Relaxed structures: Si6C5Ge

One point defect at a time was put into Si6C5Ge: C vacancy (site 1 of 3); Ge interstitial. The perfect cell has 48 atoms. Its lattice was held, and the atoms relaxed.

Si6C5Ge (Pmm2), relaxed in r2SCAN:
{"group": "Pmm2", "cell": {"a": 3.124, "b": 9.858, "c": 4.531}, "sites": [["C", "1d", 0.5, 0.5, 0.4924], ["C", "2g", 0, 0.3473, 0.9948], ["C", "2h", 0.5, 0.1895, 0.498], ["Ge", "1a", 0, 0, 0.9867], ["Si", "1b", 0, 0.5, 0.7398], ["Si", "1c", 0.5, 0, 0.3576], ["Si", "2g", 0, 0.201, 0.7311], ["Si", "2h", 0.5, 0.343, 0.2378]]}

Si6C5Ge (Pmm2), relaxed in PBEsol:
{"group": "Pmm2", "cell": {"a": 3.086, "b": 9.924, "c": 4.528}, "sites": [["C", "1d", 0.5, 0.5, 0.491], ["C", "2g", 0, 0.3484, 0.9938], ["C", "2h", 0.5, 0.1914, 0.4951], ["Ge", "1a", 0, 0, 0.9822], ["Si", "1b", 0, 0.5, 0.739], ["Si", "1c", 0.5, 0, 0.3725], ["Si", "2g", 0, 0.2031, 0.7312], ["Si", "2h", 0.5, 0.3441, 0.2376]]}

Si6C5Ge (Pmm2), relaxed in r2SCAN+rVV10:
{"group": "Pmm2", "cell": {"a": 3.115, "b": 9.854, "c": 4.525}, "sites": [["C", "1d", 0.5, 0.5, 0.4922], ["C", "2g", 0, 0.3474, 0.9947], ["C", "2h", 0.5, 0.1897, 0.4976], ["Ge", "1a", 0, 0, 0.9863], ["Si", "1b", 0, 0.5, 0.7397], ["Si", "1c", 0.5, 0, 0.359], ["Si", "2g", 0, 0.2011, 0.7313], ["Si", "2h", 0.5, 0.3431, 0.2378]]}

A neutral C vacancy (site 1 of 3) in Si6C5Ge (Pmm2), 48-atom cell, relaxed in r2SCAN:
47
Lattice="-6.2476 0 -4.5306 6.2476 0 -4.5306 0 -9.8581 0" pbc="T T T"
Si -1.442 -6.508 -7.86
Si 1.442 -6.508 -7.86
Si -1.557 -0.018 -7.538
Si 1.557 -0.018 -7.538
C -1.557 -1.883 -6.852
C 1.557 -1.883 -6.852
C -1.576 -8.049 -6.766
C 1.576 -8.049 -6.766
C -1.573 -4.928 -6.781
C 1.573 -4.928 -6.781
Si -3.119 -1.954 -5.759
Si 0 -2.008 -5.805
Si 3.119 -1.954 -5.759
Si -3.158 -7.908 -5.728
Si 0 -7.879 -5.749
Si 3.158 -7.908 -5.728
Si -3.158 -4.92 -5.711
Si 0 -4.916 -5.683
Si 3.158 -4.92 -5.711
Ge 0 -0.023 -4.687
C -3.237 -6.437 -4.564
C 0 -6.437 -4.56
C 3.237 -6.437 -4.564
C -3.135 -3.406 -4.573
C 0 -3.397 -4.559
C 3.135 -3.406 -4.573
Ge -2.916 -0.004 -4.493
Ge 2.916 -0.004 -4.493
Si -1.621 -6.467 -3.479
Si 1.621 -6.467 -3.479
Si -4.683 -3.433 -3.467
Si 4.683 -3.433 -3.467
Si -1.574 -3.344 -3.473
Si 1.574 -3.344 -3.473
Si -1.266 -9.834 -2.714
Si 1.266 -9.834 -2.714
C -1.606 -4.894 -2.387
C 1.606 -4.894 -2.387
C -1.556 -7.95 -2.287
C 1.556 -7.95 -2.287
C -1.536 -1.874 -2.245
C 1.536 -1.874 -2.245
Si 0 -5.065 -1.377
Si 0 -7.505 -1.245
Si 0 -2.082 -1.138
Ge 0 -9.76 -0.184
C 0 -3.623 -0.034

A neutral C vacancy (site 1 of 3) in Si6C5Ge (Pmm2), 48-atom cell, relaxed in PBEsol:
47
Lattice="-6.1722 0 -4.5277 6.1722 0 -4.5277 0 -9.9241 0" pbc="T T T"
Si -1.395 -6.547 -7.86
Si 1.395 -6.547 -7.86
Si -1.515 -0.018 -7.48
Si 1.515 -0.018 -7.48
C -1.537 -1.905 -6.854
C 1.537 -1.905 -6.854
C -1.553 -8.093 -6.767
C 1.553 -8.093 -6.767
C -1.553 -4.963 -6.783
C 1.553 -4.963 -6.783
Si -3.082 -1.978 -5.754
Si 0 -2.036 -5.791
Si 3.082 -1.978 -5.754
Si -3.124 -7.948 -5.725
Si 0 -7.919 -5.73
Si 3.124 -7.948 -5.725
Si -3.121 -4.954 -5.709
Si 3.121 -4.954 -5.709
Si 0 -4.948 -5.68
Ge 0 -0.025 -4.678
C -3.218 -6.472 -4.563
C 0 -6.468 -4.555
C 3.218 -6.472 -4.563
C -3.097 -3.435 -4.575
C 0 -3.429 -4.556
C 3.097 -3.435 -4.575
Ge -2.903 -0.002 -4.503
Ge 2.903 -0.002 -4.503
Si -1.608 -6.501 -3.478
Si 1.608 -6.501 -3.478
Si -4.627 -3.461 -3.461
Si 4.627 -3.461 -3.461
Si -1.555 -3.371 -3.471
Si 1.555 -3.371 -3.471
Si -1.283 -9.902 -2.689
Si 1.283 -9.902 -2.689
C -1.588 -4.925 -2.39
C 1.588 -4.925 -2.39
C -1.534 -7.998 -2.301
C 1.534 -7.998 -2.301
C -1.517 -1.893 -2.256
C 1.517 -1.893 -2.256
Si 0 -5.094 -1.372
Si 0 -7.543 -1.254
Si 0 -2.115 -1.142
Ge 0 -9.825 -0.211
C 0 -3.656 -0.037

A neutral C vacancy (site 1 of 3) in Si6C5Ge (Pmm2), 48-atom cell, relaxed in r2SCAN+rVV10:
47
Lattice="-6.2309 0 -4.525 6.2309 0 -4.525 0 -9.8536 0" pbc="T T T"
Si -1.43 -6.505 -7.852
Si 1.43 -6.505 -7.852
Si -1.555 -0.018 -7.528
Si 1.555 -0.018 -7.528
C -1.571 -8.046 -6.76
C 1.571 -8.046 -6.76
C -1.569 -4.926 -6.773
C 1.569 -4.926 -6.773
C -1.553 -1.882 -6.846
C 1.553 -1.882 -6.846
Si -3.11 -1.953 -5.751
Si 0 -2.007 -5.797
Si 3.11 -1.953 -5.751
Si -3.15 -7.904 -5.721
Si 0 -7.876 -5.741
Si 3.15 -7.904 -5.721
Si -3.15 -4.918 -5.705
Si 0 -4.913 -5.675
Si 3.15 -4.918 -5.705
Ge 0 -0.024 -4.679
C -3.233 -6.433 -4.558
C 0 -6.434 -4.554
C 3.233 -6.433 -4.558
C -3.126 -3.405 -4.568
C 0 -3.395 -4.553
C 3.126 -3.405 -4.568
Ge -2.902 -0.004 -4.489
Ge 2.902 -0.004 -4.489
Si -1.618 -6.464 -3.476
Si 1.618 -6.464 -3.476
Si -4.671 -3.432 -3.462
Si 4.671 -3.432 -3.462
Si -1.57 -3.342 -3.469
Si 1.57 -3.342 -3.469
Si -1.264 -9.83 -2.705
Si 1.264 -9.83 -2.705
C -1.602 -4.891 -2.385
C 1.602 -4.891 -2.385
C -1.551 -7.946 -2.285
C 1.551 -7.946 -2.285
C -1.531 -1.873 -2.243
C 1.531 -1.873 -2.243
Si 0 -5.063 -1.375
Si 0 -7.5 -1.241
Si 0 -2.084 -1.134
Ge 0 -9.757 -0.185
C 0 -3.625 -0.034

A neutral Ge interstitial in Si6C5Ge (Pmm2), 48-atom cell, relaxed in r2SCAN:
49
Lattice="-6.2476 0 -4.5306 6.2476 0 -4.5306 0 -9.8581 0" pbc="T T T"
C 0.024 -3.453 -9.038
Si -1.213 -9.845 -7.425
Si 1.25 -9.83 -7.267
C -1.528 -8 -6.807
C 1.578 -7.918 -6.833
C -1.557 -4.921 -6.848
C 1.589 -4.916 -6.845
C 1.556 -1.896 -6.78
C -1.535 -1.834 -6.788
Si -3.15 -7.835 -5.808
Si 3.126 -7.836 -5.776
Si 0.013 -4.91 -5.751
Si -3.127 -1.987 -5.769
Si 0.044 -7.845 -5.733
Si -3.136 -4.905 -5.749
Si 3.151 -4.926 -5.724
Si 3.08 -2.067 -5.699
Si 0.001 -1.989 -5.705
Ge -3.748 -0.018 -4.724
C -3.125 -6.379 -4.602
C 0.005 -6.37 -4.588
C 3.142 -6.412 -4.57
C -3.112 -3.422 -4.575
C -0.003 -3.443 -4.565
Ge 0.332 -0.01 -4.561
Ge 3.253 -9.846 -4.518
C 3.12 -3.467 -4.517
Ge -1.717 -8.918 -3.864
Si 4.695 -6.471 -3.467
Si -4.666 -6.445 -3.49
Si 1.567 -6.404 -3.506
Si -1.565 -6.289 -3.507
Si -1.566 -3.436 -3.49
Si 1.554 -3.419 -3.466
Si -4.658 -3.381 -3.448
Si 4.695 -3.377 -3.439
Si 1.633 -9.835 -2.669
C 1.565 -7.838 -2.364
C -1.582 -7.668 -2.322
C -1.551 -4.879 -2.309
C 1.552 -4.914 -2.314
C 1.573 -1.977 -2.31
C -1.578 -2.17 -2.202
Si -1.654 -0.398 -2.148
Si 0.014 -7.727 -1.343
Si 0.044 -2.142 -1.253
Si 0.002 -4.918 -1.186
Ge -0.087 -9.833 -0.468
C 0.004 -6.412 -0.032

A neutral Ge interstitial in Si6C5Ge (Pmm2), 48-atom cell, relaxed in PBEsol:
49
Lattice="-6.1722 0 -4.5277 6.1722 0 -4.5277 0 -9.9241 0" pbc="T T T"
C 0.013 -3.483 -9.042
Si -1.217 -9.914 -7.367
Si 1.291 -9.902 -7.182
C -1.513 -8.049 -6.813
C 1.553 -7.949 -6.85
C -1.541 -4.957 -6.848
C 1.567 -4.951 -6.848
C -1.527 -1.855 -6.794
C 1.53 -1.942 -6.796
Si -3.106 -7.881 -5.789
Si 3.083 -7.878 -5.781
Si 0.012 -4.943 -5.75
Si -3.094 -2.014 -5.757
Si 0.044 -7.87 -5.738
Si 3.104 -4.96 -5.717
Si -3.098 -4.94 -5.75
Si 3.031 -2.099 -5.697
Si 0 -2.032 -5.71
Ge -3.686 -0.036 -4.687
C 3.101 -6.454 -4.571
C -3.086 -6.415 -4.602
C 0.005 -6.404 -4.585
C -3.081 -3.458 -4.58
C -0.01 -3.477 -4.562
Ge 0.444 -0.03 -4.614
Ge 3.189 -9.913 -4.545
C 3.076 -3.499 -4.513
Ge -1.612 -8.935 -3.917
Si -4.613 -6.477 -3.49
Si 4.636 -6.51 -3.465
Si 1.546 -6.45 -3.496
Si -1.548 -6.314 -3.501
Si -1.555 -3.459 -3.486
Si -4.608 -3.417 -3.452
Si 1.526 -3.444 -3.457
Si 4.633 -3.407 -3.437
Si 1.627 -9.9 -2.614
C 1.546 -7.904 -2.357
C -1.558 -7.723 -2.332
C 1.529 -4.95 -2.315
C -1.539 -4.903 -2.304
C 1.543 -1.981 -2.31
C -1.572 -2.163 -2.218
Si -1.669 -0.372 -2.187
Si 0.011 -7.782 -1.324
Si -0.004 -4.949 -1.186
Si 0.028 -2.148 -1.244
Ge -0.11 -9.898 -0.409
C 0 -6.446 -0.036

A neutral Ge interstitial in Si6C5Ge (Pmm2), 48-atom cell, relaxed in r2SCAN+rVV10:
49
Lattice="-6.2309 0 -4.525 6.2309 0 -4.525 0 -9.8536 0" pbc="T T T"
C 0.023 -3.452 -9.027
Si -1.216 -9.84 -7.41
Si 1.248 -9.826 -7.252
C -1.524 -7.996 -6.8
C 1.573 -7.915 -6.827
C -1.554 -4.919 -6.84
C 1.585 -4.914 -6.838
C 1.552 -1.897 -6.773
C -1.532 -1.834 -6.781
Si -3.14 -7.832 -5.798
Si 3.117 -7.834 -5.768
Si -3.119 -1.987 -5.759
Si 0.043 -7.841 -5.725
Si -3.127 -4.904 -5.743
Si 0.014 -4.908 -5.745
Si 3.142 -4.924 -5.716
Si 3.072 -2.065 -5.692
Si 0.001 -1.99 -5.697
Ge -3.737 -0.022 -4.713
C -3.117 -6.376 -4.597
C 0.005 -6.367 -4.583
C 3.133 -6.409 -4.564
C -3.104 -3.422 -4.57
C -0.003 -3.443 -4.559
Ge 0.342 -0.014 -4.557
Ge 3.241 -9.842 -4.515
C 3.112 -3.466 -4.512
Ge -1.706 -8.906 -3.871
Si 4.682 -6.468 -3.463
Si -4.654 -6.442 -3.486
Si 1.562 -6.402 -3.501
Si -1.561 -6.285 -3.502
Si -1.562 -3.434 -3.486
Si 1.549 -3.418 -3.462
Si -4.646 -3.38 -3.444
Si 4.682 -3.376 -3.435
Si 1.635 -9.831 -2.659
C 1.561 -7.837 -2.36
C -1.577 -7.667 -2.32
C -1.547 -4.876 -2.305
C 1.547 -4.912 -2.311
C 1.568 -1.975 -2.307
C -1.574 -2.165 -2.203
Si -1.65 -0.393 -2.155
Si 0.014 -7.724 -1.338
Si 0.001 -4.915 -1.185
Si 0.042 -2.138 -1.249
Ge -0.092 -9.828 -0.459
C 0.003 -6.408 -0.032
